Relaxed structures: CsGeI2Br

A uniaxial stress strained CsGeI2Br along [100]. Positive strain is tensile. The atoms and the rest of the lattice relaxed, so that the only stress is the imposed one.

CsGeI2Br (Pmmm), -2% uniaxial strain along [100], relaxed in PBE (GPAW):
{"group": "Pmmm", "cell": {"a": 4.388, "b": 5.534, "c": 8.254}, "sites": [["Br", "1f", 0.5, 0.5, 0], ["Cs", "1h", 0.5, 0.5, 0.5], ["Ge", "1b", 0.5, 0, 0], ["I", "2q", 0, 0, 0.2578]]}

CsGeI2Br (Pmmm), -1% uniaxial strain along [100], relaxed in PBE (GPAW):
{"group": "Pmmm", "cell": {"a": 4.433, "b": 5.531, "c": 8.229}, "sites": [["Br", "1f", 0.5, 0.5, 0], ["Cs", "1h", 0.5, 0.5, 0.5], ["Ge", "1b", 0.5, 0, 0], ["I", "2q", 0, 0, 0.257]]}

CsGeI2Br (Pmmm), +1% uniaxial strain along [100], relaxed in PBE (GPAW):
{"group": "Pmmm", "cell": {"a": 4.522, "b": 5.523, "c": 8.184}, "sites": [["Br", "1f", 0.5, 0.5, 0], ["Cs", "1h", 0.5, 0.5, 0.5], ["Ge", "1b", 0.5, 0, 0], ["I", "2q", 0, 0, 0.2552]]}

CsGeI2Br (Pmmm), +2% uniaxial strain along [100], relaxed in PBE (GPAW):
{"group": "Pmmm", "cell": {"a": 4.567, "b": 5.519, "c": 8.162}, "sites": [["Br", "1f", 0.5, 0.5, 0], ["Cs", "1h", 0.5, 0.5, 0.5], ["Ge", "1b", 0.5, 0, 0], ["I", "2q", 0, 0, 0.2544]]}

CsGeI2Br (Pmmm), +2% uniaxial strain along [100], other dimensions held, relaxed in PBE (GPAW):
{"group": "Pmmm", "cell": {"a": 4.567, "b": 5.527, "c": 8.206}, "sites": [["Br", "1f", 0.5, 0.5, 0], ["Cs", "1h", 0.5, 0.5, 0.5], ["Ge", "1b", 0.5, 0, 0], ["I", "2q", 0, 0, 0.2539]]}
